Relaxed structures: CaPd2Au4

Films of CaPd2Au4 with (101) faces were cut to different thicknesses. Each has the bulk's composition, and bare surfaces. Indices refer to the conventional cell of the ordered crystal (I4/mmm). The in-plane lattice was held at the bulk's, and all atoms relaxed.

The (101) surface of CaPd2Au4 (I4/mmm), 4.2 Å film, relaxed in r2SCAN:
7
Lattice="5.5956 0.0024 0 -1.3032 5.4418 0 0 0 15.5245" pbc="T T F"
Au 1.317 0.729 6.501
Au 3.891 3.993 6.501
Pd 4.069 1.206 6.72
Ca 1.307 3.384 7.762
Pd 5.444 0.122 8.804
Au 2.6 0.597 9.024
Au 4.319 2.777 9.024

The (101) surface of CaPd2Au4 (I4/mmm), 4.2 Å film, relaxed in PBEsol:
7
Lattice="5.5433 0.002 0 -1.2913 5.3908 0 0 0 15.5245" pbc="T T F"
Au 1.311 0.715 6.516
Au 3.862 3.951 6.516
Pd 4.042 1.186 6.724
Ca 1.295 3.352 7.762
Pd 5.382 0.129 8.801
Au 2.569 0.598 9.009
Au 4.27 2.755 9.009

The (101) surface of CaPd2Au4 (I4/mmm), 8.4 Å film, relaxed in r2SCAN:
14
Lattice="5.5956 0.0024 0 -1.3032 5.4418 0 0 0 19.7457" pbc="T T F"
Au 1.347 0.691 6.496
Au 3.935 3.973 6.496
Pd 4.066 1.209 6.682
Ca 1.338 3.359 7.756
Pd 5.391 0.164 8.808
Au 2.61 0.583 9.03
Au 4.335 2.77 9.03
Au 0.889 1.94 10.715
Au 2.614 4.127 10.715
Pd -0.167 4.546 10.938
Ca 3.886 1.35 11.99
Pd 1.158 3.501 13.064
Au 1.289 0.737 13.25
Au 3.877 4.019 13.25

The (101) surface of CaPd2Au4 (I4/mmm), 8.4 Å film, relaxed in PBEsol:
14
Lattice="5.5433 0.002 0 -1.2913 5.3908 0 0 0 19.7457" pbc="T T F"
Au 1.339 0.682 6.528
Au 3.901 3.932 6.528
Pd 4.04 1.187 6.706
Ca 1.326 3.327 7.775
Pd 5.344 0.159 8.815
Au 2.586 0.577 9.037
Au 4.294 2.743 9.037
Au 0.88 1.922 10.709
Au 2.588 4.088 10.709
Pd -0.169 4.506 10.93
Ca 3.849 1.338 11.97
Pd 1.135 3.478 13.039
Au 1.274 0.733 13.218
Au 3.836 3.983 13.218

The (101) surface of CaPd2Au4 (I4/mmm), 12.7 Å film, relaxed in r2SCAN:
21
Lattice="5.5956 0.0024 0 -1.3032 5.4418 0 0 0 23.967" pbc="T T F"
Au 1.334 0.694 6.478
Au 3.929 3.985 6.478
Pd 4.046 1.224 6.672
Ca 1.338 3.36 7.727
Pd 5.375 0.176 8.793
Au 2.601 0.575 9.011
Au 4.34 2.781 9.011
Au 0.89 1.946 10.706
Au 2.608 4.124 10.706
Pd -0.197 4.57 10.927
Ca 3.917 1.326 11.984
Pd 1.132 3.522 13.04
Au 1.348 0.703 13.261
Au 3.923 3.969 13.261
Au -0.362 2.075 14.956
Au 2.19 5.313 14.956
Pd 2.459 2.476 15.174
Ca -0.403 4.732 16.24
Pd 3.788 1.428 17.295
Au 0.905 1.956 17.489
Au 2.602 4.108 17.489

The (101) surface of CaPd2Au4 (I4/mmm), 12.7 Å film, relaxed in PBEsol:
21
Lattice="5.5433 0.002 0 -1.2913 5.3908 0 0 0 23.967" pbc="T T F"
Au 1.329 0.683 6.53
Au 3.898 3.941 6.53
Pd 4.025 1.199 6.714
Ca 1.328 3.326 7.767
Pd 5.33 0.17 8.82
Au 2.579 0.569 9.036
Au 4.3 2.752 9.036
Au 0.882 1.926 10.719
Au 2.585 4.086 10.719
Pd -0.192 4.524 10.934
Ca 3.88 1.313 11.984
Pd 1.118 3.491 13.033
Au 1.335 0.699 13.248
Au 3.884 3.931 13.248
Au -0.362 2.055 14.931
Au 2.169 5.265 14.931
Pd 2.43 2.457 15.147
Ca -0.402 4.689 16.2
Pd 3.735 1.428 17.253
Au 0.888 1.941 17.437
Au 2.571 4.076 17.437
